Relaxed structures: CdMg3S3Te

One point defect at a time was put into CdMg3S3Te: S vacancy (next to 3 Cd and 1 Mg); Cd-on-Mg antisite (next to 1 S and 3 Te); Te vacancy. The perfect cell has 32 atoms. Its lattice was held, and the atoms relaxed.

CdMg3S3Te (P3m1), relaxed in r2SCAN (VASP):
{"group": "P3m1", "cell": {"a": 4.187, "c": 13.595}, "sites": [["Cd", "1b", "1/3", "2/3", 0.2568], ["Mg", "1a", 0, 0, 0.0203], ["Mg", "1a", 0, 0, 0.4978], ["Mg", "1b", "1/3", "2/3", 0.7269], ["S", "1a", 0, 0, 0.3177], ["S", "1b", "1/3", "2/3", 0.0687], ["S", "1b", "1/3", "2/3", 0.5472], ["Te", "1a", 0, 0, 0.8146]]}

A neutral S vacancy (next to 3 Cd and 1 Mg) in CdMg3S3Te (P3m1), 32-atom cell, relaxed in r2SCAN (VASP):
{"group": "P3m1", "cell": {"a": 8.373, "c": 13.595}, "sites": [["Cd", "1c", "2/3", "1/3", 0.2618], ["Cd", "3d", 0.1353, 0.2706, 0.2596], ["Mg", "1a", 0, 0, 0.0082], ["Mg", "1a", 0, 0, 0.5611], ["Mg", "1c", "2/3", "1/3", 0.7242], ["Mg", "3d", 0.0004, 0.5002, 0.0296], ["Mg", "3d", 0.1776, 0.3551, 0.7256], ["Mg", "3d", 0.5012, 0.0024, 0.4865], ["S", "1c", "2/3", "1/3", 0.0708], ["S", "1c", "2/3", "1/3", 0.5436], ["S", "3d", 0.009, 0.5045, 0.3081], ["S", "3d", 0.1623, 0.3246, 0.0678], ["S", "3d", 0.1694, 0.3389, 0.5446], ["Te", "1a", 0, 0, 0.7902], ["Te", "3d", 0.5024, 0.0049, 0.8196]]}

A neutral S vacancy (next to 3 Cd and 1 Mg) in CdMg3S3Te (P3m1), 32-atom cell, relaxed in PBEsol (VASP):
{"group": "P3m1", "cell": {"a": 8.345, "c": 13.526}, "sites": [["Cd", "1c", "2/3", "1/3", 0.2621], ["Cd", "3d", 0.1356, 0.2711, 0.2594], ["Mg", "1a", 0, 0, 0.0067], ["Mg", "1a", 0, 0, 0.5605], ["Mg", "1c", "2/3", "1/3", 0.7238], ["Mg", "3d", 0.0007, 0.5004, 0.0327], ["Mg", "3d", 0.1788, 0.3577, 0.7254], ["Mg", "3d", 0.5012, 0.0025, 0.4852], ["S", "1c", "2/3", "1/3", 0.0718], ["S", "1c", "2/3", "1/3", 0.5424], ["S", "3d", 0.0091, 0.5046, 0.3056], ["S", "3d", 0.1617, 0.3233, 0.0689], ["S", "3d", 0.1699, 0.3398, 0.5433], ["Te", "1a", 0, 0, 0.7892], ["Te", "3d", 0.5029, 0.0059, 0.8219]]}

A neutral Cd-on-Mg antisite (next to 1 S and 3 Te) in CdMg3S3Te (P3m1), 32-atom cell, relaxed in r2SCAN (VASP):
{"group": "P3m1", "cell": {"a": 8.373, "c": 13.595}, "sites": [["Cd", "1a", 0, 0, 0.2575], ["Cd", "1a", 0, 0, 0.7299], ["Cd", "3d", 0.0006, 0.5003, 0.2567], ["Mg", "1b", "1/3", "2/3", 0.02], ["Mg", "1b", "1/3", "2/3", 0.4976], ["Mg", "3d", 0.0012, 0.5006, 0.7258], ["Mg", "3d", 0.3333, 0.1666, 0.0221], ["Mg", "3d", 0.3333, 0.1666, 0.4969], ["S", "1a", 0, 0, 0.0691], ["S", "1a", 0, 0, 0.5419], ["S", "1b", "1/3", "2/3", 0.3178], ["S", "3d", 0.0007, 0.5003, 0.0689], ["S", "3d", 0.334, 0.167, 0.3169], ["S", "3d", 0.5001, 0.0002, 0.5466], ["Te", "1b", "1/3", "2/3", 0.8141], ["Te", "3d", 0.3416, 0.1708, 0.8168]]}

A neutral Cd-on-Mg antisite (next to 1 S and 3 Te) in CdMg3S3Te (P3m1), 32-atom cell, relaxed in PBEsol (VASP):
{"group": "P3m1", "cell": {"a": 8.345, "c": 13.526}, "sites": [["Cd", "1a", 0, 0, 0.257], ["Cd", "1a", 0, 0, 0.7306], ["Cd", "3d", 0.0002, 0.5001, 0.2568], ["Mg", "1b", "1/3", "2/3", 0.0222], ["Mg", "1b", "1/3", "2/3", 0.4968], ["Mg", "3d", 0.0019, 0.5009, 0.7253], ["Mg", "3d", 0.3328, 0.1664, 0.4968], ["Mg", "3d", 0.3333, 0.1667, 0.0232], ["S", "1a", 0, 0, 0.0694], ["S", "1a", 0, 0, 0.5431], ["S", "1b", "1/3", "2/3", 0.3159], ["S", "3d", 0.0004, 0.5002, 0.0696], ["S", "3d", 0.3336, 0.1668, 0.3156], ["S", "3d", 0.5, 0, 0.5453], ["Te", "1b", "1/3", "2/3", 0.8157], ["Te", "3d", 0.3413, 0.1707, 0.8172]]}

A neutral Te vacancy in CdMg3S3Te (P3m1), 32-atom cell, relaxed in r2SCAN (VASP):
{"group": "P3m1", "cell": {"a": 8.373, "c": 13.595}, "sites": [["Cd", "1c", "2/3", "1/3", 0.2522], ["Cd", "3d", 0.1763, 0.3526, 0.2574], ["Mg", "1a", 0, 0, 0.09], ["Mg", "1a", 0, 0, 0.4864], ["Mg", "1c", "2/3", "1/3", 0.7319], ["Mg", "3d", 0.0004, 0.5002, 0.5044], ["Mg", "3d", 0.1335, 0.267, 0.7279], ["Mg", "3d", 0.5012, 0.0023, 0.0102], ["S", "1a", 0, 0, 0.2957], ["S", "1c", "2/3", "1/3", 0.0646], ["S", "1c", "2/3", "1/3", 0.5504], ["S", "3d", 0.1632, 0.3265, 0.5445], ["S", "3d", 0.1689, 0.3378, 0.0673], ["S", "3d", 0.5024, 0.0049, 0.3213], ["Te", "3d", 0.0137, 0.5068, 0.8046]]}

A neutral Te vacancy in CdMg3S3Te (P3m1), 32-atom cell, relaxed in PBEsol (VASP):
{"group": "P3m1", "cell": {"a": 8.345, "c": 13.526}, "sites": [["Cd", "1c", "2/3", "1/3", 0.2525], ["Cd", "3d", 0.1763, 0.3525, 0.2574], ["Mg", "1a", 0, 0, 0.0911], ["Mg", "1a", 0, 0, 0.4849], ["Mg", "1c", "2/3", "1/3", 0.733], ["Mg", "3d", 0.0003, 0.5001, 0.5047], ["Mg", "3d", 0.1325, 0.265, 0.7276], ["Mg", "3d", 0.5012, 0.0024, 0.011], ["S", "1a", 0, 0, 0.2946], ["S", "1c", "2/3", "1/3", 0.0655], ["S", "1c", "2/3", "1/3", 0.5504], ["S", "3d", 0.163, 0.326, 0.544], ["S", "3d", 0.1693, 0.3387, 0.0682], ["S", "3d", 0.5024, 0.0048, 0.3203], ["Te", "3d", 0.0164, 0.5082, 0.8044]]}
